Al3SbTe2 (Immm)

Al3SbTe2 was modelled from Sc3SbTe2 (Immm) by replacing Sc by Al.

Method
We optimised the atoms and lattice with plane-wave r2SCAN in our DFT code, keeping the symmetry. For comparison we relaxed it with PBEsol (our DFT code) and the machine-learned potential PET-OMAD-S.

Computing times, on virtual CPUs of a shared Intel Xeon server
Method | k-points | One run
r2SCAN (our DFT code) | 10×10×10 | 2.8 min on 2 CPUs
PBEsol (our DFT code) | 10×10×10 | 3 min on 1 CPU
r2SCAN+D3(BJ)+SOC (our DFT code) | 10×10×10 | 5.5 min on 2 CPUs
OFR2 (VASP) | 10×10×10 | not given
PET-OMAD-S | n/a | under 1 s on 1 CPU
One run is the wall time to compute the 6-atom cell from scratch, at fixed geometry with those k-points, plus any analysis of its bands, orbitals and charges, which differs between methods.

The density of states is a broadened average over interpolated bands, and can be 20% or more from the value at the Fermi level itself.

Structure
The crystal is orthorhombic (Immm). Its primitive cell in JSON:
{"lattice_angstrom": [[-4.1167, 0.0, 0.0], [0.0, 5.7722, 0.0], [2.0583, -2.8861, -6.1498]], "species": ["Al", "Al", "Al", "Sb", "Te", "Te"], "fractional": [[0.0, 0.0, 0.0], [0.6584, 0.6584, 0.3168], [0.3416, 0.3416, 0.6832], [0.0, 0.5, 0.0], [0.3301, 0.8301, 0.6603], [0.6699, 0.1699, 0.3397]]}

Properties
Property | r2SCAN | PBEsol | PET-OMAD-S
Formation energy (eV/atom) | −0.175 | −0.178 | −0.177
Volume per atom (Å³) | 24.36 | 23.74 | 23.59
Bulk modulus (GPa) | n/a | 64 | 65
Density of states at E_F (states/eV per atom) | 0.27 | 0.28 | n/a
Shear modulus (GPa) | n/a | 35 | 35
Debye temperature from elasticity (K) | n/a | 295 | 294
Highest phonon at Γ (cm⁻¹) | 220 | 225 | 222

It has no band gap in r2SCAN.

Stability
At 0 K, r2SCAN finds no imaginary vibration at the zone centre.